Relaxed structures: Ga3Al2N4Sb

In Ga3Al2N4Sb, every Al atom was replaced by B or In. Each began in the structure of Ga3Al2N4Sb, and the atoms and the lattice relaxed within its symmetry.

Ga3Al2N4Sb (Cm), relaxed in r2SCAN (VASP):
{"group": "Cm", "cell": {"a": 11.409, "b": 3.225, "c": 8.406, "beta": 120.09}, "sites": [["Al", "2a", 0.1528, 0.5, 0.4165], ["Al", "2a", 0.1921, 0, 0.7788], ["Ga", "2a", 0.2392, 0.5, 0.1052], ["Ga", "2a", 0.4158, 0, 0.6639], ["Ga", "2a", 0.4862, 0.5, 0.0123], ["N", "2a", 0.0198, 0, 0.7941], ["N", "2a", 0.0864, 0.5, 0.1521], ["N", "2a", 0.2155, 0, 0.5634], ["N", "2a", 0.2826, 0.5, 0.9062], ["Sb", "2a", 0.4095, 0, 0.3574]]}

Ga3Al2N4Sb (Cm), relaxed in PBEsol (VASP):
{"group": "Cm", "cell": {"a": 11.356, "b": 3.215, "c": 8.406, "beta": 120.03}, "sites": [["Al", "2a", 0.1565, 0.5, 0.416], ["Al", "2a", 0.1898, 0, 0.7763], ["Ga", "2a", 0.2384, 0.5, 0.1034], ["Ga", "2a", 0.4162, 0, 0.6659], ["Ga", "2a", 0.4848, 0.5, 0.0132], ["N", "2a", 0.0194, 0, 0.7961], ["N", "2a", 0.086, 0.5, 0.1506], ["N", "2a", 0.2162, 0, 0.5637], ["N", "2a", 0.282, 0.5, 0.906], ["Sb", "2a", 0.4108, 0, 0.3587]]}

Ga3B2N4Sb (Cm), unstable to distortion according to a learned potential, relaxed in PBEsol (VASP):
{"group": "Cm", "cell": {"a": 13.622, "b": 2.764, "c": 9.94, "beta": 133.09}, "sites": [["B", "2a", 0.2666, 0.5, 0.1143], ["B", "2a", 0.4716, 0, 0.216], ["Ga", "2a", 0.0573, 0, 0.0689], ["Ga", "2a", 0.2713, 0, 0.854], ["Ga", "2a", 0.2982, 0, 0.5988], ["N", "2a", 0.0309, 0, 0.2423], ["N", "2a", 0.1551, 0.5, 0.0907], ["N", "2a", 0.3276, 0, 0.1224], ["N", "2a", 0.3633, 0.5, 0.846], ["Sb", "2a", 0.0081, 0, 0.5967]]}

Ga3In2N4Sb (Cm), relaxed in r2SCAN (VASP):
{"group": "Cm", "cell": {"a": 11.669, "b": 3.495, "c": 8.859, "beta": 119.56}, "sites": [["Ga", "2a", 0.2579, 0.5, 0.1305], ["Ga", "2a", 0.413, 0, 0.6632], ["Ga", "2a", 0.4894, 0.5, 0.001], ["In", "2a", 0.1456, 0.5, 0.3989], ["In", "2a", 0.1914, 0, 0.7899], ["N", "2a", 0.0834, 0.5, 0.1142], ["N", "2a", 0.2244, 0, 0.5694], ["N", "2a", 0.2995, 0.5, 0.9434], ["N", "2a", 0.4964, 0.5, 0.7806], ["Sb", "2a", 0.3991, 0, 0.359]]}

Ga3In2N4Sb (Cm), relaxed in PBEsol (VASP):
{"group": "Cm", "cell": {"a": 11.687, "b": 3.38, "c": 8.974, "beta": 118.85}, "sites": [["Ga", "2a", 0.0116, 0, 0.9981], ["Ga", "2a", 0.0872, 0.5, 0.3324], ["Ga", "2a", 0.247, 0, 0.879], ["In", "2a", 0.3119, 0.5, 0.216], ["In", "2a", 0.3516, 0, 0.6035], ["N", "2a", 0.0036, 0, 0.2155], ["N", "2a", 0.1994, 0, 0.0554], ["N", "2a", 0.2749, 0.5, 0.431], ["N", "2a", 0.4155, 0, 0.884], ["Sb", "2a", 0.0973, 0.5, 0.6351]]}
